Tetragonal In4GaAl3As8 from first principles

In4GaAl3As8 was derived from In4GaAl3Sb8 (P-4m2; itself made from InAlSb2 by substitution) by replacing Sb by As.

How was it computed?
We optimised the atoms and lattice with plane-wave r2SCAN in our DFT code, keeping the symmetry. We then ran the hybrid HSE06 (VASP) on the result.

Computing times, on virtual CPUs of a shared AMD EPYC server
Method | k-points | One run
r2SCAN (our DFT code) | 6×6×1 | 75 s on 1 CPU
SCAN (VASP) | 6×6×1 | not given
TASK (VASP) | 6×6×1 | not given
HSE06 (VASP) | 4×4×1 | not given
M08-HX (VASP) | 4×4×1 | not given
One run is the wall time to compute the 16-atom cell from scratch, at fixed geometry with those k-points, plus any analysis of its bands, orbitals and charges, which differs between methods.

For the thermal conductivity, force constants were fitted to randomly displaced supercells, with k-meshes of their own, for the phonons' Boltzmann equation with three-phonon, four-phonon and isotope scattering. The crystal is perfect, ordered and at its 0 K volume, and conduction and scattering by electrons are left out. With r2SCAN or PBEsol, half of about 90 measured crystals came within a fifth and nine in ten within a factor of 2, not counting the softest and most anharmonic, for which no value is given. A random alloy can conduct several times less than an ordered one, and tens of times less if its masses differ widely. A learned potential lacks long-range dipole forces, and is typically 10 to 25% from DFT.

Where are the atoms?
data_In4GaAl3As8
_symmetry_space_group_name_H-M 'P-4m2'
_symmetry_Int_Tables_number 115
_cell_length_a 4.159
_cell_length_b 4.159
_cell_length_c 23.581
_cell_angle_alpha 90
_cell_angle_beta 90
_cell_angle_gamma 90
loop_
_atom_site_label
_atom_site_fract_x
_atom_site_fract_y
_atom_site_fract_z
Al1 0 0 0.2498
Al2 0 0 0
Ga1 0 0 0.5
In1 0.5 0.5 0.1249
In2 0.5 0.5 0.3748
As1 0.5 0 0.1927
As2 0 0.5 0.0571
As3 0 0.5 0.3069
As4 0.5 0 0.4424

What does the calculation predict?
Property | r2SCAN | HSE06
Band gap (eV) | 0.94 | 1.26
Formation energy (eV/atom) | −0.473 | n/a
Volume per atom (Å³) | 25.49 | n/a
Mean lattice thermal conductivity at 300 K (W/(m K)) | 19.2 | n/a

In r2SCAN the gap is direct; the valence edge is mainly As p; the conduction edge is mainly As s and In s. M08-HX typically makes a semiconductor's gap 2.1 eV too wide. The hybrid M08-HX in the program VASP disagrees on the band gap, giving 3.70 eV. BLYP in the program VASP disagrees on the band gap, giving 0.00 eV.

What is known of its stability?
At 0 K, r2SCAN finds no imaginary vibration at the zone centre.